Relaxed structures: HfZnGa2

In HfZnGa2, every Zn atom was replaced by Al, Cd or Hg. Each began in the structure of HfZnGa2, and the atoms and the lattice relaxed within its symmetry.

HfZnGa2 (P4/mmm), relaxed in PBEsol (GPAW):
{"group": "P4/mmm", "cell": {"a": 4.031, "c": 3.951}, "sites": [["Ga", "2e", 0, 0.5, 0.5], ["Hf", "1a", 0, 0, 0], ["Zn", "1c", 0.5, 0.5, 0]]}

HfZnGa2 (P4/mmm), relaxed in LDA (VASP):
{"group": "P4/mmm", "cell": {"a": 3.979, "c": 3.895}, "sites": [["Ga", "2e", 0, 0.5, 0.5], ["Hf", "1a", 0, 0, 0], ["Zn", "1c", 0.5, 0.5, 0]]}

HfZnGa2 (P4/mmm), relaxed in MS-PBEl (VASP):
{"group": "P4/mmm", "cell": {"a": 4.046, "c": 3.948}, "sites": [["Ga", "2e", 0, 0.5, 0.5], ["Hf", "1a", 0, 0, 0], ["Zn", "1c", 0.5, 0.5, 0]]}

HfZnGa2 (P4/mmm), relaxed in HSE06 (VASP):
{"group": "P4/mmm", "cell": {"a": 4.053, "c": 3.985}, "sites": [["Ga", "2e", 0, 0.5, 0.5], ["Hf", "1a", 0, 0, 0], ["Zn", "1c", 0.5, 0.5, 0]]}

HfAlGa2 (P4/mmm), relaxed in r2SCAN (VASP):
{"group": "P4/mmm", "cell": {"a": 4.105, "c": 3.958}, "sites": [["Al", "1c", 0.5, 0.5, 0], ["Ga", "2e", 0, 0.5, 0.5], ["Hf", "1a", 0, 0, 0]]}

HfAlGa2 (P4/mmm), relaxed in MS-PBEl (VASP):
{"group": "P4/mmm", "cell": {"a": 4.121, "c": 3.951}, "sites": [["Al", "1c", 0.5, 0.5, 0], ["Ga", "2e", 0, 0.5, 0.5], ["Hf", "1a", 0, 0, 0]]}

HfCdGa2 (P4/mmm), relaxed in MS-PBEl (VASP):
{"group": "P4/mmm", "cell": {"a": 4.235, "c": 3.991}, "sites": [["Cd", "1c", 0.5, 0.5, 0], ["Ga", "2e", 0, 0.5, 0.5], ["Hf", "1a", 0, 0, 0]]}

HfHgGa2 (P4/mmm), relaxed in LDA (VASP):
{"group": "P4/mmm", "cell": {"a": 4.189, "c": 3.939}, "sites": [["Ga", "2e", 0, 0.5, 0.5], ["Hf", "1a", 0, 0, 0], ["Hg", "1c", 0.5, 0.5, 0]]}

HfHgGa2 (P4/mmm), relaxed in r2SCAN (VASP):
{"group": "P4/mmm", "cell": {"a": 4.25, "c": 4.006}, "sites": [["Ga", "2e", 0, 0.5, 0.5], ["Hf", "1a", 0, 0, 0], ["Hg", "1c", 0.5, 0.5, 0]]}

HfHgGa2 (P4/mmm), relaxed in MS-PBEl (VASP):
{"group": "P4/mmm", "cell": {"a": 4.244, "c": 4.0}, "sites": [["Ga", "2e", 0, 0.5, 0.5], ["Hf", "1a", 0, 0, 0], ["Hg", "1c", 0.5, 0.5, 0]]}

HfHgGa2 (P4/mmm), relaxed in HSE06 (VASP):
{"group": "P4/mmm", "cell": {"a": 4.252, "c": 4.033}, "sites": [["Ga", "2e", 0, 0.5, 0.5], ["Hf", "1a", 0, 0, 0], ["Hg", "1c", 0.5, 0.5, 0]]}

HfCdGa2 (P4/mmm), held on the lattice of HfZnGa2, relaxed in PBEsol (GPAW):
{"group": "P4/mmm", "cell": {"a": 4.031, "c": 3.951}, "sites": [["Cd", "1c", 0.5, 0.5, 0], ["Ga", "2e", 0, 0.5, 0.5], ["Hf", "1a", 0, 0, 0]]}

HfCdGa2 (P4/mmm), held on the lattice of HfZnGa2, relaxed in r2SCAN (VASP):
{"group": "P4/mmm", "cell": {"a": 4.038, "c": 3.957}, "sites": [["Cd", "1c", 0.5, 0.5, 0], ["Ga", "2e", 0, 0.5, 0.5], ["Hf", "1a", 0, 0, 0]]}

HfCdGa2 (P4/mmm), held on the lattice of HfZnGa2, relaxed in MS-PBEl (VASP):
{"group": "P4/mmm", "cell": {"a": 4.046, "c": 3.949}, "sites": [["Cd", "1c", 0.5, 0.5, 0], ["Ga", "2e", 0, 0.5, 0.5], ["Hf", "1a", 0, 0, 0]]}
